Tl2Ga2SSe3 (P3m1)

Tl2Ga2SSe3 was derived from In2Ga2SSe3 (P3m1; itself made from InSe by substitution) by replacing In by Tl.

PBE+D3(BJ): plane-wave DFT (GPAW), gave the structure
HSE06@PBE: hybrid DFT (GPAW), at the PBE+D3(BJ) geometry
r2SCAN: meta-GGA DFT (VASP), at the PBE+D3(BJ) geometry

Computing times, on virtual CPUs of a shared server
Method | k-points | One run
PBE+D3(BJ) (GPAW) | 11×11×3 | 4.7 min on 2 CPUs
r2SCAN (VASP) | 11×11×3 | not given
HSE06@PBE (GPAW) | 6×6×1 | 2.4 min on 2 CPUs
One run is the wall time to compute the 8-atom cell from scratch, at fixed geometry with those k-points, plus any analysis of its bands, orbitals and charges, which differs between methods.

The HSE06@PBE k-mesh misses a band edge, which was reached by a step of 0.08 eV along the PBE+D3(BJ) bands. Spin-orbit coupling is left out of the properties listed below, though the crystal holds Tl. The formation energy's elemental references include the S8 molecule.

Property | Method and value
Band gap (eV) | PBE+D3(BJ) gives 0.13, HSE06@PBE gives 0.25, r2SCAN gives 0.37
Formation energy (eV/atom) | PBE+D3(BJ) gives −0.347
Volume per atom (Å³) | PBE+D3(BJ) gives 26.73

The crystal is trigonal (P3m1). Its primitive cell in extended XYZ format, in Å:
8
Lattice="1.9507 -3.3788 0 -3.9014 0 0 0 0 -16.2199" pbc="T T T"
S 0 0 -14.417
Ga 0 -2.253 -11.01
Ga 0 -2.253 -13.473
Se 0 -2.253 -6.895
Se 0 0 -9.889
Se 0 -2.253 -1.153
Tl 0 0 -2.607
Tl 0 0 -5.434